Relaxed structures: Ni

The amount of Pt in Ni was varied, by putting it in place of one Ni atom in cells of 36, 24 and 16 atoms. In each cell the atoms and the lattice relaxed.

Pt substituting for Ni in Ni (P63/mmc), 2.78% Pt, spin-polarized, relaxed in PBEsol (VASP):
{"group": "P-6m2", "cell": {"a": 7.376, "c": 8.069}, "sites": [["Ni", "1b", 0, 0, 0.5], ["Ni", "1c", "1/3", "2/3", 0], ["Ni", "1d", "1/3", "2/3", 0.5], ["Ni", "1e", "2/3", "1/3", 0], ["Ni", "1f", "2/3", "1/3", 0.5], ["Ni", "6l", 0.0004, 0.3388, 0], ["Ni", "6m", 0.3346, 0.0008, 0.5], ["Ni", "6n", 0.1115, 0.5557, 0.2509], ["Ni", "6n", 0.1131, 0.2261, 0.2548], ["Ni", "6n", 0.4452, 0.2226, 0.2503], ["Pt", "1a", 0, 0, 0]]}

Pt substituting for Ni in Ni (P63/mmc), 4.17% Pt, spin-polarized, relaxed in PBEsol (VASP):
{"group": "R32", "cell": {"a": 8.531, "c": 12.142}, "sites": [["Ni", "6c", 0, 0, 0.3344], ["Ni", "9d", 0, 0.5008, 0], ["Ni", "9e", 0, 0.1656, 0.5], ["Ni", "9e", 0, 0.6665, 0.5], ["Ni", "18f", 0.0009, 0.1695, 0.1697], ["Ni", "18f", 0.0059, 0.5027, 0.3327], ["Pt", "3a", 0, 0, 0]]}

Pt substituting for Ni in Ni (P63/mmc), 6.25% Pt, spin-polarized, relaxed in PBEsol (VASP):
{"group": "Fmm2", "cell": {"a": 8.12, "b": 9.887, "c": 8.561}, "sites": [["Ni", "4a", 0, 0, 0.4579], ["Ni", "8b", 0.25, 0.25, 0.2924], ["Ni", "8c", 0, 0.1261, 0.7045], ["Ni", "8c", 0, 0.1277, 0.2121], ["Ni", "8c", 0, 0.2468, 0.4582], ["Ni", "8d", 0.2455, 0, 0.2892], ["Ni", "16e", 0.2461, 0.1267, 0.5427], ["Pt", "4a", 0, 0, 0.9584]]}
